Cr3Au (Cmmm)

Cr3Au was modelled from V3Cu (Cmmm) by replacing V by Cr, then replacing Cu by Au.

Method
We optimised the atoms and lattice with plane-wave r2SCAN in our DFT code, keeping the symmetry. For comparison we relaxed it with the hybrid HSE06 (our DFT code) and PBEsol (our DFT code).

Computing times, on virtual CPUs of a shared AMD EPYC server
Method | k-points | One run
r2SCAN (our DFT code) | 17×17×5 | 54 s on 1 CPU
r2SCAN (VASP) | 17×17×5 | not given
PBEsol (our DFT code) | 17×17×5 | 46 s on 1 CPU
MS-PBEl (VASP) | 17×17×5 | not given
r2SCAN (our DFT code, second run) | 17×17×5 | 34 s on 1 CPU
HSE06 (our DFT code) | 14×14×4 | 56 s on 4 CPUs
RPA@r2SCAN (VASP) | n/a | not given
One run is the wall time to compute the 4-atom cell from scratch, at fixed geometry with those k-points, plus any analysis of its bands, orbitals and charges, which differs between methods. The RPA's time for a cell covers about twenty starts of its program, on the primitive cell and several k-meshes, which count as one run.

A machine-learned potential finds that this structure, once disturbed, distorts and gains at least 19 meV per atom. The properties listed below are for a state without spin. A further run found that under PBEsol a magnetic state lies lower, so the missing moment comes from the set-up and isn't that functional's prediction. Bulk Cr3Au was computed without spin, since parallel spins gain little or nothing in it. At its relaxed geometry under PBEsol, an antiparallel start keeps its moments and ends about 25 meV per magnetic atom lower, so the moment, gap and stability given are not the ground state's. The Fermi velocity is from interpolated bands, which at times puts it 10 to 20% too low. HSE06 tends to make a metal's bands too wide and its moments too large, so a GGA is often nearer to measurement. The density of states is a broadened average over interpolated bands, and can be 20% or more from the value at the Fermi level itself.

Properties
Formation energy (eV/atom): r2SCAN gives 0.531, HSE06 gives 1.164, PBEsol gives 0.308
Volume per atom (Å³): r2SCAN gives 13.04, HSE06 gives 12.87, PBEsol gives 12.83
Density of states at E_F (states/eV per atom): r2SCAN gives 0.87, HSE06 gives 0.56, PBEsol gives 0.96
Highest phonon at Γ (cm⁻¹): HSE06 gives 300, PBEsol gives 300
Mean Fermi velocity (10⁵ m/s): r2SCAN gives 3.4, HSE06 gives 4.8, PBEsol gives 3.3

It has no band gap in r2SCAN, and the states at the Fermi level are mainly Cr d. It has none in HSE06 either.

Stability
At 0 K, PBEsol finds it unstable against strain. In r2SCAN it is unstable against its elements, as long as it has no moment. The RPA's numerical error is about 5 meV per atom in a crystal with a clear gap and 15 in one without, or at times three times that, so it doesn't resolve smaller differences. Its formation energies count from magnetic elements whose own energies can be 0.1 to 0.2 eV per atom off. In RPA@r2SCAN (VASP), at the r2SCAN geometry, this crystal's formation energy from the elements is 0.260 eV/atom.

Structure
The crystal is orthorhombic (Cmmm). Its primitive cell in POSCAR format:
Cr3Au
1.0
1.4902 -2.107 0
1.4902 2.107 0
0 0 8.3053
Cr Au
3 1
Direct
0 0 0
0.5 0.5 0.2246
0.5 0.5 0.7754
0 0 0.5